Computed properties of GdCo3Ni2 (Cmmm)

This crystal was modelled from GdNi5 (P6/mmm) by replacing 60% of the Ni by Co in an ordered pattern.

How was it computed?
Our DFT code relaxed the cell in PBEsol, with our DFT code's soft PAW datasets, plane waves to 420 eV, Gaussian smearing of 0.1 eV. A copy was also relaxed with the machine-learned potential MACE-MPA-0.

Computing times, on virtual CPUs of a shared Intel Xeon (Granite Rapids) server
Method | k-points | One run
PBEsol (our DFT code) | 9×9×10 | 1.7 min on 6 CPUs
rSCAN (VASP) | 9×9×10 | not given
MACE-MPA-0 | n/a | under 1 s on 1 CPU
One run is the wall time to compute the 6-atom cell from scratch, at fixed geometry with those k-points, plus any analysis of its bands, orbitals and charges, which differs between methods.

A machine-learned potential finds that this structure, once disturbed, distorts and gains at least 7 meV per atom. PBEsol: Without U the 4f levels lie too near the Fermi level. Bulk GdCo3Ni2 was computed with parallel spins. At its relaxed geometry under PBEsol, the lower of two antiparallel starts ends about 15 meV per magnetic atom lower, so the moment, gap and stability given are not the ground state's.

Where are the atoms?
data_GdCo3Ni2
_symmetry_space_group_name_H-M 'Cmmm'
_symmetry_Int_Tables_number 65
_cell_length_a 4.901
_cell_length_b 8.318
_cell_length_c 3.891
_cell_angle_alpha 90
_cell_angle_beta 90
_cell_angle_gamma 90
loop_
_atom_site_label
_atom_site_fract_x
_atom_site_fract_y
_atom_site_fract_z
Co1 0 0.5 0.5
Co2 0 0.3424 0
Ni1 0.25 0.25 0.5
Gd1 0 0 0

What is known of its stability?
At 0 K, MACE-MPA-0 finds it unstable, with imaginary vibration in a supercell of 48 atoms (down to 59i cm⁻¹).

What does the calculation predict?
Property | PBEsol | MACE-MPA-0
Formation energy (eV/atom) | −0.132 | −0.153
Spin moment per atom (μB) | 1.97 | n/a
Volume per atom (Å³) | 13.22 | 13.86
Bulk modulus (GPa) | n/a | 156

It has no band gap in PBEsol, and the states at the Fermi level are mainly Co d and Ni d.

What has been measured?
The measured lattice constant a is 4.9493 Å (Tedstone et al., 2019; on samples of about this composition whose sites are disordered), while PBEsol gives 4.864 Å for the parent's cell size. The measured lattice constant c is 3.9803 Å (Tedstone et al., 2019; on samples of about this composition whose sites are disordered), while PBEsol gives 3.891 Å for the parent's cell size.